Relaxed structures: KAuC2N2

In KAuC2N2, every K atom was replaced by Na or Cs. Each began in the structure of KAuC2N2, and the atoms and the lattice relaxed within its symmetry.

KAuC2N2 (R-3), relaxed in r2SCAN (VASP):
{"group": "R-3", "cell": {"a": 7.209, "c": 26.645}, "sites": [["Au", "9d", 0, 0.5, 0.5], ["C", "18f", 0.0069, 0.5977, 0.4306], ["K", "3a", 0, 0, 0], ["K", "6c", 0, 0, 0.3429], ["N", "18f", 0.0107, 0.6539, 0.3893]]}

KAuC2N2 (R-3), relaxed in PBEsol (VASP):
{"group": "R-3", "cell": {"a": 7.148, "c": 26.629}, "sites": [["Au", "9d", 0, 0.5, 0.5], ["C", "18f", 0.0067, 0.5975, 0.4309], ["K", "3a", 0, 0, 0], ["K", "6c", 0, 0, 0.3428], ["N", "18f", 0.0102, 0.6536, 0.3893]]}

NaAuC2N2 (R-3), relaxed in r2SCAN (VASP):
{"group": "R-3", "cell": {"a": 6.496, "c": 25.53}, "sites": [["Au", "9d", 0, 0.5, 0.5], ["C", "18f", 0.0001, 0.3927, 0.4275], ["N", "18f", 0.0007, 0.6694, 0.6155], ["Na", "3a", 0, 0, 0], ["Na", "6c", 0, 0, 0.3366]]}

NaAuC2N2 (R-3), relaxed in PBEsol (VASP):
{"group": "R-3", "cell": {"a": 6.45, "c": 25.631}, "sites": [["Au", "9d", 0, 0.5, 0.5], ["C", "18f", 0.0001, 0.6067, 0.4281], ["N", "18f", 0.0005, 0.332, 0.615], ["Na", "3a", 0, 0, 0], ["Na", "6c", 0, 0, 0.3366]]}

CsAuC2N2 (R-3), relaxed in r2SCAN (VASP):
{"group": "R-3", "cell": {"a": 8.081, "c": 27.259}, "sites": [["Au", "9d", 0, 0.5, 0.5], ["C", "18f", 0.0223, 0.5893, 0.4318], ["Cs", "3a", 0, 0, 0], ["Cs", "6c", 0, 0, 0.3574], ["N", "18f", 0.0264, 0.7261, 0.7246]]}

CsAuC2N2 (R-3), relaxed in PBEsol (VASP):
{"group": "R-3", "cell": {"a": 8.114, "c": 26.922}, "sites": [["Au", "9d", 0, 0.5, 0.5], ["C", "18f", 0.0165, 0.5933, 0.4321], ["Cs", "3a", 0, 0, 0], ["Cs", "6c", 0, 0, 0.3522], ["N", "18f", 0.0206, 0.711, 0.7244]]}
